Computed properties of SrPdF6 (R-3)

The starting structure is a calculated one, made by putting other elements into a structure from the Materials Project or the Crystallography Open Database and relaxing it with the learned potential PET-OMat.

The geometry is from r2SCAN (our DFT code, 500 eV cutoff) under symmetry constraints. Single-point runs followed with G0W0@HSE06 (VASP). Values from PBEsol (our DFT code) follow a separate relaxation.

Computing times, on virtual CPUs of a shared AMD EPYC server
Method | k-points | One run
r2SCAN (our DFT code) | 5×5×5 | 23 s on 1 CPU
PBEsol (our DFT code) | 5×5×5 | 13 s on 1 CPU
GLLB-SC (GPAW) | 5×5×5 | not given
HSE06 (our DFT code) | 3×3×3 | 30 s on 1 CPU
CAM-B3LYP (our DFT code) | 3×3×3 | 51 s on 1 CPU
G0W0@HSE06 (VASP) | 2×2×2 | not given
evGW0@PBEsol (VASP) | 2×2×2 | not given
One run is the wall time to compute the 8-atom cell from scratch, at fixed geometry with those k-points, plus any analysis of its bands, orbitals and charges, which differs between methods.

The G0W0@HSE06 gap is rough, as its basis and k-mesh aren't fully converged.

The crystal is trigonal (R-3). Its primitive cell in POSCAR format:
SrPdF6
1.0
2.641 1.5248 5.0327
-2.641 1.5248 5.0327
0 -3.0496 5.0327
F Sr Pd
6 1 1
Direct
0.8833 0.301 0.5394
0.1167 0.699 0.4606
0.301 0.5394 0.8833
0.699 0.4606 0.1167
0.5394 0.8833 0.301
0.4606 0.1167 0.699
0 0 0
0.5 0.5 0.5

At 0 K, r2SCAN finds no imaginary vibration at the zone centre, though the machine-learned potential PET-MAD-S 1.6+D3(BJ) finds almost no stiffness against one strain.

Band gap (eV): r2SCAN gives 2.72, G0W0@HSE06 gives 6.98, PBEsol gives 2.23
Formation energy (eV/atom): r2SCAN gives −2.543, PBEsol gives −2.331
Volume per atom (Å³): r2SCAN gives 15.20, PBEsol gives 15.76
Mean static permittivity: r2SCAN gives 5.4, PBEsol gives 5.5

In r2SCAN the gap is nearly direct; the valence edge is mainly F p and Pd d; the conduction edge is mainly Pd d and F p. The self-consistent evGW0@PBEsol in the program VASP gives a band gap of 6.48 eV. PBEsol+DMFT in the program w2dynamics has no result, as its Monte Carlo chains stayed in different states.